Relaxed structures: Hf2AsP

In Hf2AsP, one Hf atom in 26 (site 2 of 2) was replaced by Sc or Zr. All runs used one cell of 52 atoms, in which the atoms and the lattice relaxed.

Hf2AsP (R3m), relaxed in r2SCAN:
{"group": "R3m", "cell": {"a": 3.677, "c": 19.223}, "sites": [["As", "3a", 0, 0, 0.4241], ["Hf", "3a", 0, 0, 0.0002], ["Hf", "3a", 0, 0, 0.1834], ["P", "3a", 0, 0, 0.593]]}

Hf2AsP (R3m), relaxed in HSE06:
{"group": "R3m", "cell": {"a": 3.673, "c": 19.212}, "sites": [["As", "3a", 0, 0, 0.5757], ["Hf", "3a", 0, 0, 0.8165], ["Hf", "3a", 0, 0, 0.9999], ["P", "3a", 0, 0, 0.4072]]}

Sc substituting for Hf (site 2 of 2) in Hf2AsP (R3m), 1 in 26, relaxed in r2SCAN:
{"group": "R3", "cell": {"a": 13.27, "c": 19.225}, "sites": [["As", "3a", 0, 0, 0.5759], ["As", "9b", 0.0255, 0.436, 0.2424], ["As", "9b", 0.0521, 0.8717, 0.9093], ["As", "9b", 0.1029, 0.7441, 0.2427], ["As", "9b", 0.1791, 0.0513, 0.2427], ["Hf", "3a", 0, 0, 0.999], ["Hf", "9b", 0.0246, 0.4356, 0.4832], ["Hf", "9b", 0.0253, 0.4358, 0.6663], ["Hf", "9b", 0.0513, 0.8719, 0.1501], ["Hf", "9b", 0.0519, 0.872, 0.3332], ["Hf", "9b", 0.1014, 0.7431, 0.4833], ["Hf", "9b", 0.1024, 0.7424, 0.6661], ["Hf", "9b", 0.1788, 0.051, 0.6667], ["Hf", "9b", 0.1795, 0.051, 0.4835], ["P", "3a", 0, 0, 0.407], ["P", "9b", 0.0252, 0.4357, 0.0739], ["P", "9b", 0.0516, 0.8709, 0.74], ["P", "9b", 0.1031, 0.7439, 0.0738], ["P", "9b", 0.1791, 0.0511, 0.0734], ["Sc", "3a", 0, 0, 0.8173]]}

Sc substituting for Hf (site 2 of 2) in Hf2AsP (R3m), 1 in 26, relaxed in PBEsol:
{"group": "R3", "cell": {"a": 13.145, "c": 19.109}, "sites": [["As", "3a", 0, 0, 0.4244], ["As", "9b", 0.0255, 0.5893, 0.0909], ["As", "9b", 0.0513, 0.1791, 0.7576], ["As", "9b", 0.1027, 0.3589, 0.0912], ["As", "9b", 0.1801, 0.1282, 0.091], ["Hf", "3a", 0, 0, 0.0008], ["Hf", "9b", 0.0251, 0.5901, 0.8502], ["Hf", "9b", 0.0264, 0.5907, 0.667], ["Hf", "9b", 0.0511, 0.1795, 0.5167], ["Hf", "9b", 0.0511, 0.1789, 0.3332], ["Hf", "9b", 0.1023, 0.3581, 0.8503], ["Hf", "9b", 0.1026, 0.3587, 0.6669], ["Hf", "9b", 0.1794, 0.1281, 0.8501], ["Hf", "9b", 0.1798, 0.128, 0.6666], ["P", "3a", 0, 0, 0.5927], ["P", "9b", 0.0258, 0.5895, 0.2593], ["P", "9b", 0.0511, 0.1792, 0.9262], ["P", "9b", 0.1023, 0.3585, 0.2592], ["P", "9b", 0.1801, 0.1287, 0.2595], ["Sc", "3a", 0, 0, 0.183]]}

Sc substituting for Hf (site 2 of 2) in Hf2AsP (R3m), 1 in 26, relaxed in HSE06:
{"group": "R3", "cell": {"a": 13.256, "c": 19.219}, "sites": [["As", "3a", 0, 0, 0.5756], ["As", "9b", 0.0255, 0.436, 0.2422], ["As", "9b", 0.052, 0.8717, 0.9091], ["As", "9b", 0.1029, 0.744, 0.2425], ["As", "9b", 0.1791, 0.0513, 0.2424], ["Hf", "3a", 0, 0, 0.9992], ["Hf", "9b", 0.0247, 0.4355, 0.4831], ["Hf", "9b", 0.0253, 0.4359, 0.6664], ["Hf", "9b", 0.0513, 0.8719, 0.15], ["Hf", "9b", 0.052, 0.872, 0.3334], ["Hf", "9b", 0.1015, 0.7432, 0.4832], ["Hf", "9b", 0.1024, 0.7425, 0.6663], ["Hf", "9b", 0.1788, 0.051, 0.6668], ["Hf", "9b", 0.1795, 0.051, 0.4834], ["P", "3a", 0, 0, 0.4071], ["P", "9b", 0.0252, 0.4357, 0.074], ["P", "9b", 0.0515, 0.8712, 0.7402], ["P", "9b", 0.1031, 0.7439, 0.0739], ["P", "9b", 0.1791, 0.0511, 0.0736], ["Sc", "3a", 0, 0, 0.8172]]}

Zr substituting for Hf (site 2 of 2) in Hf2AsP (R3m), 1 in 26, relaxed in r2SCAN:
{"group": "R3", "cell": {"a": 13.27, "c": 19.212}, "sites": [["As", "3a", 0, 0, 0.576], ["As", "9b", 0.0254, 0.4358, 0.2426], ["As", "9b", 0.0518, 0.8714, 0.9096], ["As", "9b", 0.1025, 0.7437, 0.2426], ["As", "9b", 0.1793, 0.0512, 0.2426], ["Hf", "3a", 0, 0, 0.9997], ["Hf", "9b", 0.0253, 0.4356, 0.6666], ["Hf", "9b", 0.0255, 0.436, 0.4832], ["Hf", "9b", 0.0512, 0.8718, 0.1499], ["Hf", "9b", 0.0513, 0.8719, 0.3332], ["Hf", "9b", 0.1023, 0.7432, 0.4832], ["Hf", "9b", 0.1026, 0.743, 0.6663], ["Hf", "9b", 0.1795, 0.0512, 0.4833], ["Hf", "9b", 0.1797, 0.0513, 0.6664], ["P", "3a", 0, 0, 0.4071], ["P", "9b", 0.0255, 0.436, 0.0738], ["P", "9b", 0.0516, 0.8712, 0.7398], ["P", "9b", 0.1028, 0.7437, 0.0737], ["P", "9b", 0.1794, 0.0512, 0.0736], ["Zr", "3a", 0, 0, 0.8165]]}

Zr substituting for Hf (site 2 of 2) in Hf2AsP (R3m), 1 in 26, relaxed in PBEsol:
{"group": "R3", "cell": {"a": 13.146, "c": 19.096}, "sites": [["As", "3a", 0, 0, 0.4243], ["As", "9b", 0.0255, 0.5896, 0.091], ["As", "9b", 0.0512, 0.1794, 0.7577], ["As", "9b", 0.1025, 0.3588, 0.0911], ["As", "9b", 0.1803, 0.1285, 0.0908], ["Hf", "3a", 0, 0, 0.0001], ["Hf", "9b", 0.0258, 0.5901, 0.8503], ["Hf", "9b", 0.0261, 0.5902, 0.6668], ["Hf", "9b", 0.0512, 0.1795, 0.5169], ["Hf", "9b", 0.0513, 0.1797, 0.3335], ["Hf", "9b", 0.1023, 0.3587, 0.6666], ["Hf", "9b", 0.1027, 0.3589, 0.8503], ["Hf", "9b", 0.1794, 0.1282, 0.8503], ["Hf", "9b", 0.1794, 0.1281, 0.6666], ["P", "3a", 0, 0, 0.5926], ["P", "9b", 0.0257, 0.5897, 0.2593], ["P", "9b", 0.0512, 0.1794, 0.9261], ["P", "9b", 0.1027, 0.3589, 0.2592], ["P", "9b", 0.1802, 0.1287, 0.2598], ["Zr", "3a", 0, 0, 0.1837]]}

Zr substituting for Hf (site 2 of 2) in Hf2AsP (R3m), 1 in 26, relaxed in HSE06:
{"group": "R3", "cell": {"a": 13.252, "c": 19.21}, "sites": [["As", "3a", 0, 0, 0.4242], ["As", "9b", 0.0255, 0.5896, 0.0909], ["As", "9b", 0.0512, 0.1794, 0.7576], ["As", "9b", 0.1025, 0.3588, 0.091], ["As", "9b", 0.1801, 0.1285, 0.0907], ["Hf", "3a", 0, 0, 0.0002], ["Hf", "9b", 0.0258, 0.5901, 0.8502], ["Hf", "9b", 0.026, 0.5901, 0.6668], ["Hf", "9b", 0.0512, 0.1795, 0.5168], ["Hf", "9b", 0.0513, 0.1797, 0.3335], ["Hf", "9b", 0.1024, 0.3588, 0.6666], ["Hf", "9b", 0.1027, 0.3589, 0.8502], ["Hf", "9b", 0.1794, 0.1281, "2/3"], ["Hf", "9b", 0.1794, 0.1282, 0.8502], ["P", "3a", 0, 0, 0.5927], ["P", "9b", 0.0257, 0.5897, 0.2595], ["P", "9b", 0.0512, 0.1794, 0.9262], ["P", "9b", 0.1026, 0.3589, 0.2594], ["P", "9b", 0.18, 0.1286, 0.2599], ["Zr", "3a", 0, 0, 0.1837]]}
